Computed properties of RhIrAgCu (P3m1)

RhIrAgCu was modelled from RuIrAgCu (P3m1; itself made from RuIr by substitution) by replacing Ru by Rh.

The geometry is from PBEsol (420 eV cutoff) under symmetry constraints. Values from the machine-learned potential PET-MAD-S 1.6 follow a separate relaxation.

Computing times, on virtual CPUs of a shared Intel Xeon (Granite Rapids) server
Method | k-points | One run
PBEsol | 17×17×5 | 1.7 min on 1 CPU
r2SCAN | 17×17×5 | 73 s on 1 CPU
PET-MAD-S 1.6 | n/a | under 1 s on 1 CPU
One run is the wall time to compute the 4-atom cell from scratch, at fixed geometry with those k-points, plus any analysis of its bands, orbitals and charges, which differs between methods.

The plasma energy is the unscreened one, from the bands' slopes on the Fermi surface, which was sampled on a fine grid of its own, and not on the k-mesh. It is not the plasmon's energy, which is shifted by transitions between bands. Among metals that have been measured, Drude fits to optical data mostly come within 10% of such values for simple and noble metals. They are up to about 40% lower for transition metals and their compounds, and lower still for strongly correlated ones. The mean over directions is a root mean square. Spin-orbit coupling can matter with Ir: in tests on metals with 5d elements, it lowered the plasma energy by 5% typically and 17% at most. The resistivity is only the part that phonons cause in a perfect, ordered crystal, by the Boltzmann equation with harmonic phonons and no thermal expansion. In tests, half of 39 compounds measured 1.2 to 2 times PBEsol's, in part from their defects. A third measured more, carbides often several times as much, and a few somewhat less. Spin-orbit coupling is left out, and can matter with Ir: in tests with Ta, W, Re, Ir and Pt, leaving it out put the resistivity 4 to 36% low. The mean over directions is the inverse of the mean conductivity, and is near a polycrystal's value.

The crystal is trigonal (P3m1). Its primitive cell in JSON:
{"lattice_angstrom": [[2.6992, 0.0, 0.0], [-1.3496, 2.3375, 0.0], [0.0, 0.0, 8.8744]], "species": ["Cu", "Rh", "Ag", "Ir"], "fractional": [[0.3333, 0.6667, 0.2413], [0.0, 0.0, 0.0042], [0.0, 0.0, 0.4903], [0.3333, 0.6667, 0.7643]]}

At 0 K, PBEsol finds no imaginary vibration in a supercell of 128 atoms. In PBEsol it is unstable against its elements.

Property | Method and value
Formation energy (eV/atom) | PBEsol gives 0.159, PET-MAD-S 1.6 gives 0.142
Volume per atom (Å³) | PBEsol gives 14.00, PET-MAD-S 1.6 gives 14.30
Resistivity from phonons at 300 K (mean over directions), in μΩ cm | PBEsol gives 12.1
Drude plasma energy (mean over directions), in eV | PBEsol gives 5.78

It has no band gap in PBEsol, and the states at the Fermi level are mainly Rh d and Ir d.